Relaxed structures: AuCuSn2

In AuCuSn2, one Sn atom in 12 (site 3 of 6) was replaced by Ga or Ge. All runs used one cell of 24 atoms, in which the atoms and the lattice relaxed.

AuCuSn2 (P1), relaxed in PBEsol:
24
Lattice="-0.0337 -4.197 5.2942 -0.0283 -4.1842 -5.2841 11.0894 2.1769 -0.0082" pbc="T T T"
Sn 2.338 -4.158 -4.059
Sn 6.014 -2.023 -4.04
Cu 0.039 -4.183 -2.645
Au 7.282 -4.133 -2.639
Au 3.593 -2.073 -2.63
Sn 8.802 -2.042 -1.381
Sn 1.102 -6.292 -1.268
Sn 1.134 -2.101 -1.273
Sn 4.82 -4.178 -1.194
Cu 3.57 -6.269 0.014
Cu -0.012 -4.189 0.007
Au 7.492 -4.123 0.005
Cu 3.601 -2.079 0.009
Cu 0.019 0.002 0.002
Au 7.523 0.068 0
Sn 2.336 -4.164 1.23
Sn 6.011 -2.03 1.249
Sn 9.981 -4.098 1.348
Sn 10.012 0.093 1.343
Cu 0.037 -4.189 2.644
Au 7.28 -4.14 2.65
Au 3.59 -2.079 2.659
Sn 8.8 -2.049 3.908
Sn 4.817 -4.184 4.095

AuCuSn2 (P1), relaxed in HSE06:
24
Lattice="-0.0431 -4.2458 5.3497 -0.0297 -4.2315 -5.3383 11.1438 2.2157 -0.0169" pbc="T T T"
Cu -0.011 -4.229 -5.335
Sn 2.36 -4.199 -4.091
Sn 6.059 -2.034 -4.064
Cu 0.025 -4.229 -2.67
Au 7.342 -4.172 -2.675
Au 3.616 -2.093 -2.665
Sn 8.819 -2.059 -1.388
Sn 1.106 -6.365 -1.29
Sn 1.143 -2.127 -1.295
Sn 4.84 -4.224 -1.234
Cu 3.592 -6.337 0.009
Cu -0.018 -4.236 0.009
Au 7.487 -4.161 -0.003
Cu 3.628 -2.098 0.003
Au 7.523 0.078 -0.009
Sn 2.353 -4.206 1.253
Sn 6.052 -2.041 1.28
Sn 10.041 0.111 1.347
Sn 10.005 -4.128 1.353
Cu 0.018 -4.236 2.674
Au 7.335 -4.179 2.669
Au 3.609 -2.1 2.679
Sn 8.812 -2.067 3.956
Sn 4.834 -4.231 4.11

AuCuSn2 (P1), relaxed in HISS:
24
Lattice="-0.0456 -4.2302 5.3338 -0.0313 -4.2183 -5.3243 11.0926 2.214 -0.0174" pbc="T T T"
Sn 2.35 -4.184 -4.081
Sn 6.034 -2.022 -4.044
Cu 0.016 -4.214 -2.665
Au 7.318 -4.154 -2.668
Au 3.599 -2.086 -2.66
Sn 8.773 -2.05 -1.378
Sn 1.098 -6.344 -1.294
Sn 1.136 -2.12 -1.299
Sn 4.813 -4.211 -1.236
Cu 3.576 -6.315 0.006
Cu -0.015 -4.221 0.006
Au 7.434 -4.142 -0.004
Cu 3.614 -2.09 0.002
Cu 0.023 0.004 0.002
Au 7.473 0.082 -0.009
Sn 2.343 -4.19 1.248
Sn 9.953 -4.106 1.345
Sn 6.026 -2.028 1.285
Sn 9.992 0.119 1.34
Cu 0.009 -4.22 2.664
Au 7.311 -4.16 2.661
Au 3.592 -2.092 2.669
Sn 8.766 -2.056 3.951
Sn 4.806 -4.217 4.093

Ga substituting for Sn (site 3 of 6) in AuCuSn2 (P1), 1 in 12, relaxed in PBEsol:
24
Lattice="-0.0069 -4.176 5.2923 0.0145 -4.1622 -5.2813 10.9499 2.0747 -0.0252" pbc="T T T"
Ga 5.971 -2.092 -4.053
Sn 2.377 -4.156 -4.046
Au 7.211 -4.058 -2.658
Au 3.701 -2.082 -2.665
Cu 0.074 -4.157 -2.632
Sn 1.141 -6.25 -1.265
Sn 1.174 -2.084 -1.299
Sn 8.697 -2.081 -1.326
Sn 4.799 -4.179 -1.185
Cu 3.644 -6.256 0.024
Au 7.376 -4.282 -0.002
Cu 0.022 -4.164 0.018
Cu 3.578 -2.094 -0.001
Au 7.385 0.116 -0.009
Sn 2.366 -4.192 1.231
Sn 9.87 -4.209 1.322
Sn 5.996 -2.086 1.261
Sn 9.892 0.014 1.315
Au 7.172 -4.297 2.63
Cu 0.062 -4.181 2.622
Au 3.569 -2.101 2.659
Sn 8.693 -2.093 3.83
Sn 4.784 -4.173 4.122
Cu 0.025 -4.18 5.274

Ga substituting for Sn (site 3 of 6) in AuCuSn2 (P1), 1 in 12, relaxed in r2SCAN:
24
Lattice="-0.0096 -4.2056 5.3268 0.0152 -4.1891 -5.3137 11.002 2.0913 -0.0292" pbc="T T T"
Sn 2.4 -4.183 -4.077
Ga 6.004 -2.102 -4.08
Cu 0.076 -4.185 -2.652
Au 7.238 -4.091 -2.676
Au 3.715 -2.097 -2.683
Sn 8.735 -2.092 -1.352
Sn 1.144 -6.291 -1.27
Sn 1.174 -2.098 -1.301
Sn 4.82 -4.206 -1.189
Cu 3.671 -6.297 0.026
Au 7.416 -4.297 -0.002
Cu 0.019 -4.195 0.016
Cu 3.594 -2.109 -0.002
Au 7.422 0.111 -0.01
Sn 2.377 -4.222 1.235
Sn 9.919 -4.234 1.326
Sn 6.016 -2.099 1.267
Sn 9.943 0.016 1.315
Au 7.197 -4.318 2.645
Cu 0.052 -4.21 2.641
Au 3.582 -2.116 2.678
Sn 8.731 -2.106 3.872
Sn 4.801 -4.205 4.148
Cu 0.031 -4.207 5.31

Ga substituting for Sn (site 3 of 6) in AuCuSn2 (P1), 1 in 12, relaxed in HSE06:
24
Lattice="-0.0049 -4.236 5.3465 0.0177 -4.2212 -5.3348 10.9868 2.0974 -0.0267" pbc="T T T"
Sn 2.42 -4.222 -4.079
Ga 6.027 -2.125 -4.056
Cu 0.07 -4.213 -2.665
Au 7.285 -4.146 -2.682
Au 3.719 -2.116 -2.698
Sn 1.141 -6.337 -1.298
Sn 1.174 -2.111 -1.325
Sn 8.701 -2.11 -1.335
Sn 4.811 -4.242 -1.229
Cu 3.668 -6.348 0.016
Au 7.364 -4.332 0.001
Cu 0.023 -4.226 0.014
Cu 3.597 -2.133 -0.005
Cu 0.048 0 -0.012
Au 7.372 0.107 -0.006
Sn 2.393 -4.262 1.251
Sn 9.893 -4.275 1.329
Sn 6.028 -2.115 1.287
Sn 9.921 0.005 1.32
Cu 0.047 -4.243 2.649
Au 7.235 -4.334 2.66
Au 3.585 -2.14 2.682
Sn 8.704 -2.124 3.909
Sn 4.792 -4.241 4.138

Ga substituting for Sn (site 3 of 6) in AuCuSn2 (P1), 1 in 12, relaxed in HISS:
24
Lattice="-0.0052 -4.226 5.3297 0.014 -4.2132 -5.3195 10.9225 2.0981 -0.0228" pbc="T T T"
Sn 2.416 -4.213 -4.07
Ga 6.001 -2.112 -4.029
Cu 0.063 -4.204 -2.662
Au 7.254 -4.141 -2.669
Au 3.695 -2.114 -2.691
Sn 1.124 -6.323 -1.303
Sn 1.157 -2.106 -1.327
Sn 8.641 -2.102 -1.323
Sn 4.769 -4.234 -1.227
Cu 3.645 -6.337 0.013
Au 7.301 -4.312 0.005
Cu 0.025 -4.217 0.01
Cu 3.574 -2.13 -0.006
Cu 0.057 0.003 -0.012
Au 7.311 0.107 0
Sn 2.385 -4.254 1.245
Sn 9.835 -4.258 1.323
Sn 5.996 -2.103 1.289
Sn 9.866 0.01 1.314
Cu 0.037 -4.233 2.639
Au 7.209 -4.309 2.657
Au 3.564 -2.136 2.672
Sn 8.647 -2.114 3.92
Sn 4.754 -4.236 4.12

Ge substituting for Sn (site 3 of 6) in AuCuSn2 (P1), 1 in 12, relaxed in PBEsol:
24
Lattice="-0.0395 -4.1783 5.2905 -0.0151 -4.1599 -5.276 11.0086 2.1561 -0.0291" pbc="T T T"
Ge 5.969 -2.024 -4.069
Sn 2.342 -4.13 -4.045
Au 7.187 -3.998 -2.666
Cu 0.043 -4.157 -2.631
Au 3.672 -2.067 -2.647
Sn 1.113 -6.258 -1.257
Sn 1.161 -2.087 -1.287
Sn 8.73 -2.032 -1.333
Sn 4.797 -4.158 -1.172
Sn 4.816 0.008 -1.172
Cu 3.633 -6.238 0.041
Cu -0.001 -4.164 0.019
Au 7.405 -4.188 -0.013
Cu 3.58 -2.071 0.013
Au 7.433 0.153 -0.023
Sn 2.339 -4.159 1.239
Sn 9.881 -4.11 1.32
Sn 6.002 -2.026 1.26
Sn 9.925 0.103 1.309
Au 7.151 -4.256 2.618
Cu 0.027 -4.173 2.627
Au 3.579 -2.075 2.668
Sn 8.697 -2.046 3.806
Cu -0.025 -4.177 5.269

Ge substituting for Sn (site 3 of 6) in AuCuSn2 (P1), 1 in 12, relaxed in r2SCAN:
24
Lattice="-0.0469 -4.2005 5.3234 -0.0117 -4.1827 -5.3092 11.0773 2.1725 -0.0402" pbc="T T T"
Sn 2.363 -4.152 -4.076
Cu 0.043 -4.177 -2.651
Au 7.216 -4.027 -2.693
Au 3.687 -2.079 -2.662
Sn 8.784 -2.039 -1.364
Sn 1.121 -6.291 -1.26
Sn 1.166 -2.098 -1.29
Sn 4.828 -4.181 -1.179
Sn 4.847 0.002 -1.177
Cu 3.667 -6.272 0.043
Cu -0.003 -4.186 0.014
Au 7.465 -4.192 -0.021
Cu 3.6 -2.085 0.012
Au 7.493 0.152 -0.031
Ge 5.958 -6.232 1.222
Sn 2.347 -4.181 1.241
Sn 9.945 -4.122 1.312
Sn 6.025 -2.033 1.255
Sn 9.992 0.111 1.3
Au 7.172 -4.272 2.625
Cu 0.017 -4.193 2.644
Au 3.595 -2.088 2.687
Sn 8.747 -2.053 3.83
Cu -0.024 -4.196 5.302

Ge substituting for Sn (site 3 of 6) in AuCuSn2 (P1), 1 in 12, relaxed in HSE06:
24
Lattice="-0.045 -4.2305 5.3436 -0.0182 -4.2129 -5.3297 11.0537 2.1943 -0.0315" pbc="T T T"
Sn 2.367 -4.177 -4.079
Ge 6.014 -2.041 -4.081
Cu 0.028 -4.207 -2.658
Au 7.246 -4.048 -2.693
Au 3.689 -2.089 -2.68
Sn 1.111 -6.338 -1.278
Sn 1.164 -2.113 -1.312
Sn 8.737 -2.053 -1.325
Sn 4.806 -4.21 -1.217
Sn 4.832 0.008 -1.213
Cu 3.656 -6.314 0.033
Cu -0.002 -4.214 0.019
Au 7.39 -4.239 -0.013
Cu 3.603 -2.095 0.006
Au 7.428 0.165 -0.022
Sn 2.359 -4.209 1.258
Sn 9.899 -4.147 1.326
Sn 6.04 -2.04 1.286
Sn 9.952 0.118 1.319
Au 7.208 -4.294 2.645
Cu 0.011 -4.224 2.654
Au 3.593 -2.101 2.687
Sn 8.706 -2.067 3.857
Cu -0.027 -4.229 5.326

Ge substituting for Sn (site 3 of 6) in AuCuSn2 (P1), 1 in 12, relaxed in HISS:
24
Lattice="-0.047 -4.2157 5.3274 -0.022 -4.2013 -5.316 10.9967 2.1955 -0.0291" pbc="T T T"
Sn 2.358 -4.162 -4.072
Ge 5.987 -2.028 -4.053
Cu 0.02 -4.193 -2.654
Au 7.222 -4.039 -2.683
Au 3.663 -2.082 -2.676
Sn 1.098 -6.318 -1.28
Sn 1.152 -2.107 -1.316
Sn 8.686 -2.043 -1.313
Sn 4.774 -4.197 -1.223
Sn 4.802 0.005 -1.216
Cu 3.639 -6.292 0.029
Cu -0.003 -4.199 0.017
Au 7.334 -4.217 -0.011
Cu 3.583 -2.088 0.003
Au 7.374 0.171 -0.018
Sn 2.348 -4.193 1.25
Sn 9.844 -4.122 1.322
Sn 6.006 -2.025 1.289
Sn 9.898 0.128 1.316
Au 7.183 -4.267 2.641
Cu 0.004 -4.208 2.644
Au 3.57 -2.093 2.678
Sn 8.657 -2.055 3.856
Cu -0.023 -4.213 5.31
